Computed properties of Sc3ZnO (Pm-3m)

The starting structure is a calculated one from the Open Quantum Materials Database.

Method
r2SCAN: meta-GGA DFT (our DFT code), gave the structure
HSE06: hybrid DFT (our DFT code), relaxed for itself

Computing times, on virtual CPUs of a shared AMD EPYC server
Method | k-points | One run
r2SCAN (our DFT code) | 9×9×9 | 19 s on 1 CPU
MS0 (VASP) | 9×9×9 | not given
r2SCAN+rVV10 (our DFT code) | 9×9×9 | 12 s on 1 CPU
HSE06 (our DFT code) | 7×7×7 | 30 s on 2 CPUs
One run is the wall time to compute the 5-atom cell from scratch, at fixed geometry with those k-points, plus any analysis of its bands, orbitals and charges, which differs between methods.

The plasma energy is the unscreened one, from the bands' slopes on the Fermi surface, which was sampled on a fine grid of its own, and not on the k-mesh. It is not the plasmon's energy, which is shifted by transitions between bands. Among metals that have been measured, Drude fits to optical data mostly come within 10% of such values for simple and noble metals. They are up to about 40% lower for transition metals and their compounds, and lower still for strongly correlated ones. The resistivity is only the part that phonons cause in a perfect, ordered crystal, by the Boltzmann equation with harmonic phonons and no thermal expansion. ABINIT's is scaled to our DFT code's PBEsol plasma energy. In tests, half of 74 compounds measured 1.1 to 2 times r2SCAN's value, or 1.2 to 2.1 times PBEsol's, in part from their defects. A quarter measured more, carbides often several times as much, and a few about a third less than was computed. Oxides are less sure: in IrO₂, both functionals give only about a quarter of a clean crystal's value. HSE06 tends to make a metal's bands too wide and its moments too large, so a GGA is often nearer to measurement.

Properties
Property | Method and value
Formation energy (eV/atom) | r2SCAN gives −1.538, HSE06 gives −1.447
Volume per atom (Å³) | r2SCAN gives 16.41, HSE06 gives 16.50
Resistivity from phonons at 300 K (mean over directions), in μΩ cm | r2SCAN gives 23.9
Drude plasma energy (mean over directions), in eV | r2SCAN gives 3.02

It has no band gap in r2SCAN, and the states at the Fermi level are mainly Sc d. It has none in HSE06 either.

Stability
At 0 K, r2SCAN finds no imaginary vibration in a supercell of 135 atoms, though the machine-learned potential SevenNet-l3i5 finds it unstable, with imaginary vibration at the zone centre (down to 36i cm⁻¹).

Structure
Cubic, Pm-3m (No. 221), with a = 4.346 Å
O 1b (1/2, 1/2, 1/2)
Sc 3c (0, 1/2, 1/2)
Zn 1a (0, 0, 0)